Computed properties of Ti2NbMo (F-43m)

This crystal was derived from Ti2WMo (F-43m; itself made from Mo by substitution) by replacing W by Nb.

Method
The geometry is from PBEsol (our DFT code, 420 eV cutoff) under symmetry constraints. Values from the machine-learned potential SevenNet-l3i5 follow a separate relaxation.

Computing times, on virtual CPUs of a shared Intel Xeon (Granite Rapids) server
Method | k-points | One run
PBEsol (our DFT code) | 11×11×11 | 32 s on 1 CPU
r2SCAN (our DFT code) | 11×11×11 | 27 s on 1 CPU
SevenNet-l3i5 | n/a | under 1 s on 1 CPU
One run is the wall time to compute the 4-atom cell from scratch, at fixed geometry with those k-points, plus any analysis of its bands, orbitals and charges, which differs between methods.

The plasma energy is the unscreened one, from the bands' slopes on the Fermi surface, which was sampled on a fine grid of its own, and not on the k-mesh. It is not the plasmon's energy, which is shifted by transitions between bands. Among metals that have been measured, Drude fits to optical data mostly come within 10% of such values for simple and noble metals. They are up to about 40% lower for transition metals and their compounds, and lower still for strongly correlated ones. The product ρλ of resistivity and mean free path follows from the Fermi surface alone, which was sampled on a fine grid of its own, and not on the k-mesh. It assumes one mean free path λ for all electrons, and gives neither ρ nor λ by itself. The smaller it is, the less resistivity a thin film's or wire's surfaces add. As a guide to real films it is rough: among metals that have been measured, fits to resistivity against thickness match it for some, and are larger for most, at times tenfold.

Properties
Property | PBEsol | SevenNet-l3i5
Formation energy (eV/atom) | −0.025 | −0.109
Volume per atom (Å³) | 16.19 | 16.85
Drude plasma energy (mean over directions), in eV | 6.56 | n/a
Resistivity times mean free path, ρλ (mean over directions), in 10⁻¹⁶ Ω m² | 4.67 | n/a

It has no band gap in PBEsol, and the states at the Fermi level are mainly Ti d.

Stability
At 0 K, PBEsol finds an imaginary vibration in a supercell of 256 atoms, which may only come from too few k-points, though AM05 in the program VASP finds no imaginary vibration at the zone centre.

Structure
The crystal is cubic (F-43m). Its primitive cell in extended XYZ format, in Å:
4
Lattice="0 3.1873 3.1873 3.1873 0 3.1873 3.1873 3.1873 0" pbc="T T T"
Ti 3.187 3.187 3.187
Ti 1.594 1.594 1.594
Mo 0 0 0
Nb 4.781 4.781 4.781